Relaxed structures: Sn5Ge3Si4

A uniaxial stress strained Sn5Ge3Si4 along [1-100]. Positive strain is tensile. The atoms and the rest of the lattice relaxed, so that the only stress is the imposed one.

Sn5Ge3Si4 (P3m1), -1.5% uniaxial strain along [1-100], relaxed in PBEsol (GPAW):
{"group": "Cm", "cell": {"a": 7.122, "b": 4.213, "c": 20.983, "beta": 90.02}, "sites": [["Ge", "2a", 0.001, 0, 0.3445], ["Ge", "2a", 0.0016, 0, 0.1587], ["Ge", "2a", 0.165, 0.5, 0.3082], ["Si", "2a", 0.0022, 0, 0.0427], ["Si", "2a", 0.1643, 0.5, 0.5148], ["Si", "2a", 0.1647, 0.5, 0.6272], ["Si", "2a", 0.1658, 0.5, 0.1924], ["Sn", "2a", 0.0006, 0, 0.4709], ["Sn", "2a", 0.0013, 0, 0.6705], ["Sn", "2a", 0.0034, 0, 0.804], ["Sn", "2a", 0.1643, 0.5, 0.8661], ["Sn", "2a", 0.1657, 0.5, 0.0001]]}

Sn5Ge3Si4 (P3m1), -3% uniaxial strain along [1-100], relaxed in PBEsol (GPAW):
{"group": "Cm", "cell": {"a": 7.013, "b": 4.252, "c": 20.975, "beta": 90.03}, "sites": [["Ge", "2a", 0.0039, 0, 0.3442], ["Ge", "2a", 0.0047, 0, 0.159], ["Ge", "2a", 0.1645, 0.5, 0.3079], ["Si", "2a", 0.0081, 0, 0.0431], ["Si", "2a", 0.158, 0.5, 0.627], ["Si", "2a", 0.1609, 0.5, 0.5147], ["Si", "2a", 0.1654, 0.5, 0.1921], ["Sn", "2a", 0.0014, 0, 0.4704], ["Sn", "2a", 0.0049, 0, 0.8041], ["Sn", "2a", 0.1615, 0.5, 0.8666], ["Sn", "2a", 0.1682, 0.5, 0.0003], ["Sn", "2a", 0.4985, 0.5, 0.6705]]}

Sn5Ge3Si4 (P3m1), -4.5% uniaxial strain along [1-100], relaxed in PBEsol (GPAW):
{"group": "Cm", "cell": {"a": 6.905, "b": 4.274, "c": 21.006, "beta": 90.0}, "sites": [["Ge", "2a", 0.0051, 0, 0.3442], ["Ge", "2a", 0.0061, 0, 0.159], ["Ge", "2a", 0.1634, 0.5, 0.3078], ["Si", "2a", 0.011, 0, 0.0434], ["Si", "2a", 0.1555, 0.5, 0.6268], ["Si", "2a", 0.1588, 0.5, 0.5148], ["Si", "2a", 0.1645, 0.5, 0.1922], ["Sn", "2a", 0.0023, 0, 0.4701], ["Sn", "2a", 0.0067, 0, 0.8039], ["Sn", "2a", 0.1596, 0.5, 0.8668], ["Sn", "2a", 0.1681, 0.5, 0.0003], ["Sn", "2a", 0.4989, 0.5, 0.6706]]}

Sn5Ge3Si4 (P3m1), -4.5% uniaxial strain along [1-100], other dimensions held, relaxed in PBEsol (GPAW):
{"group": "Cm", "cell": {"a": 6.905, "b": 4.174, "c": 21.003, "beta": 90.0}, "sites": [["Ge", "2a", 0.0042, 0, 0.6557], ["Ge", "2a", 0.0048, 0, 0.841], ["Ge", "2a", 0.1649, 0.5, 0.6925], ["Si", "2a", 0.0091, 0, 0.956], ["Si", "2a", 0.1571, 0.5, 0.3737], ["Si", "2a", 0.161, 0.5, 0.4851], ["Si", "2a", 0.1655, 0.5, 0.8075], ["Sn", "2a", 0.0015, 0, 0.5305], ["Sn", "2a", 0.0042, 0, 0.1966], ["Sn", "2a", 0.1609, 0.5, 0.1325], ["Sn", "2a", 0.1694, 0.5, 0], ["Sn", "2a", 0.4973, 0.5, 0.329]]}
